Relaxed structures: LuVO4

In LuVO4, every V atom was replaced by As or Nb. Each began in the structure of LuVO4, and the atoms and the lattice relaxed within its symmetry.

LuNbO4 (I41/amd), relaxed in PBEsol (VASP):
{"group": "I4_1/amd", "origin": 2, "cell": {"a": 7.135, "c": 6.561}, "sites": [["Lu", "4b", 0, 0.25, 0.375], ["Nb", "4a", 0, 0.25, 0.875], ["O", "16h", 0, 0.0552, 0.6913]]}

LuNbO4 (I41/amd), relaxed in LDA (GPAW):
{"group": "I4_1/amd", "origin": 2, "cell": {"a": 7.045, "c": 6.46}, "sites": [["Lu", "4b", 0, 0.25, 0.375], ["Nb", "4a", 0, 0.25, 0.875], ["O", "16h", 0, 0.0557, 0.6914]]}

LuAsO4 (I41/amd), held on the lattice of LuVO4, relaxed in PBEsol (VASP):
{"group": "I4_1/amd", "origin": 2, "cell": {"a": 7.018, "c": 6.187}, "sites": [["As", "4a", 0, 0.25, 0.875], ["Lu", "4b", 0, 0.25, 0.375], ["O", "16h", 0, 0.0667, 0.6934]]}

LuAsO4 (I41/amd), held on the lattice of LuVO4, relaxed in LDA (GPAW):
{"group": "I4_1/amd", "origin": 2, "cell": {"a": 6.927, "c": 6.103}, "sites": [["As", "4a", 0, 0.25, 0.875], ["Lu", "4b", 0, 0.25, 0.375], ["O", "16h", 0, 0.0655, 0.6926]]}
